Orthorhombic Mg4Ce2PtCu from first principles

This crystal was modelled from Mg4La2PtCu (Amm2) by replacing La by Ce.

How was it computed?
We optimised the atoms and lattice with plane-wave PBEsol in VASP, keeping the symmetry. We then ran the hybrid HSE06 (our DFT code) and PBEsol+SOC (VASP) on the result.

Computing times, on virtual CPUs of a shared AMD EPYC server
Method | k-points | One run
PBEsol (VASP) | 5×9×9 | not given
PBEsol+SOC (VASP) | 5×9×9 | not given
HSE06 (our DFT code) | 4×7×7 | 16 min on 12 CPUs
One run is the wall time to compute the 8-atom cell from scratch, at fixed geometry with those k-points, plus any analysis of its bands, orbitals and charges, which differs between methods.

HSE06 tends to make a metal's bands too wide and its moments too large, so a GGA is often nearer to measurement. The density of states is a broadened average over interpolated bands, and can be 20% or more from the value at the Fermi level itself. The spins were started parallel, and another order may lie lower. A review of the runs doubts the formation energy from HSE06 (our DFT code), as the reference from which the result counts may be unsound.

What does the calculation predict?
Property | Method and value
Formation energy (eV/atom) | PBEsol gives −0.285
Spin moment per atom (μB) | PBEsol gives 0.20, HSE06 gives 0.28, PBEsol+SOC gives 0.18
Volume per atom (Å³) | PBEsol gives 21.62
Density of states within 0.4 eV of E_F (states/eV per atom) | PBEsol gives 2.59, HSE06 gives 0.44, PBEsol+SOC gives 2.38

It has no band gap in PBEsol, and the states at the Fermi level are mainly Ce f. It has none in HSE06 either. Local-orbital PBEsol in the program CP2K has no result, as it didn't converge within the allowed steps. r2SCAN-L in the program VASP has no result, as it failed a test of convergence.

What is known of its stability?
At 0 K, the machine-learned potential PET-OMat-S finds no imaginary vibration in a supercell of 64 atoms.

Where are the atoms?
data_Mg4Ce2PtCu
_symmetry_space_group_name_H-M 'Amm2'
_symmetry_Int_Tables_number 38
_cell_length_a 8.147
_cell_length_b 4.253
_cell_length_c 9.984
_cell_angle_alpha 90
_cell_angle_beta 90
_cell_angle_gamma 90
loop_
_atom_site_label
_atom_site_fract_x
_atom_site_fract_y
_atom_site_fract_z
Mg1 0.1958 0 0.711
Mg2 0.3054 0 0.412
Cu1 0.5 0 0.8277
Ce1 0 0 0
Ce2 0.5 0 0.1191
Pt1 0 0 0.2899